Crystal record: HgAl2O4 (P-42m)

HgAl2O4 was modelled from CdGa2O4 (P-42m) by replacing Ga by Al, then replacing Cd by Hg.

We optimised the atoms and lattice with plane-wave PBEsol in VASP, keeping the symmetry. We then ran G0W0@r2SCAN (VASP) on the result. For comparison we relaxed it with the machine-learned potential MACE-MPA-0.

Computing times, on virtual CPUs of a shared Intel Xeon server
Method | k-points | One run
PBEsol (VASP) | 9×9×8 | 79 s on 1 CPU
r2SCAN (VASP) | 9×9×8 | 2.2 min on 1 CPU
MS-PBEl (VASP) | 9×9×8 | 3.3 min on 2 CPUs
HSE06 (VASP) | 8×8×8 | 12 min on 16 CPUs
B3PW91 (VASP) | 4×4×4 | 2.5 min on 16 CPUs
G0W0@r2SCAN (VASP) | 4×4×4 | 19 min on 16 CPUs
QSGW (VASP) | 2×2×2 | 14 min on 8 CPUs
RPA@r2SCAN (VASP) | n/a | 35 min on 16 CPUs
G0W0+BSE (VASP) | 6×6×5 | 6.3 min on 16 CPUs
MACE-MPA-0 | n/a | under 1 s on 1 CPU
One run is the wall time to compute the 7-atom cell from scratch, at fixed geometry with those k-points, plus any analysis of its bands, orbitals and charges, which differs between methods. HSE06 (VASP) takes its exact exchange from every second k-point along each axis. Semilocal runs correct the energies, forces and stresses of B3PW91 (VASP) for a coarse k-mesh, and a single run's time leaves them out. The time of a method with +BSE in its name includes its semilocal bands and screening, but not the run whose gap it borrows. The RPA's time for a cell covers about twenty starts of its program, on the primitive cell and several k-meshes, which count as one run.

The G0W0@r2SCAN gap is rough, as its basis and k-mesh aren't fully converged. Spin-orbit coupling is left out of the properties listed below, though the crystal holds Hg.

The crystal is tetragonal (P-42m). Its primitive cell in POSCAR format:
HgAl2O4
1.0
4.265 0 0
0 4.265 0
0 0 5.2025
O Al Hg
4 2 1
Direct
0.2519 0.2519 0.3184
0.2519 0.7481 0.6816
0.7481 0.7481 0.3184
0.7481 0.2519 0.6816
0.5 0 0.5
0 0.5 0.5
0 0 0

Al has 4 O at 1.78 Å; Hg has 4 O at 2.25 Å.

Property | Method and value
Band gap (eV) | PBEsol gives 1.44, G0W0@r2SCAN gives 3.60
Formation energy (eV/atom) | PBEsol gives −2.165, MACE-MPA-0 gives −2.267
Volume per atom (Å³) | PBEsol gives 13.52, MACE-MPA-0 gives 14.02
Bulk modulus (GPa) | PBEsol gives 106, MACE-MPA-0 gives 99
Shear modulus (GPa) | PBEsol gives 34, MACE-MPA-0 gives 41

In PBEsol the gap is indirect; the valence edge is mainly O p; the conduction edge is mainly Hg s and O s. QSGW tends to overestimate gaps. The self-consistent QSGW in the program VASP gives a band gap of 4.74 eV. Excitons were added by the Bethe-Salpeter equation (G0W0+BSE, in VASP), on r2SCAN bands moved rigidly to the gap of G0W0@r2SCAN. The equation's k-mesh and limited bands can put its refractive index 5% off, or 10% near the absorption edge. Too narrow a borrowed gap puts the excitons too low by as much, and an index too high. In G0W0+BSE, the mean refractive index at 589 nm is 1.96.

At 0 K, PBEsol finds no imaginary vibration at the zone centre. The RPA's numerical error is about 5 meV per atom in a crystal with a clear gap and 15 in one without, or at times three times that, so it doesn't resolve smaller differences. In RPA@r2SCAN (VASP), at the PBEsol geometry and so with some strain energy, this crystal's formation energy from the elements is −2.357 eV/atom.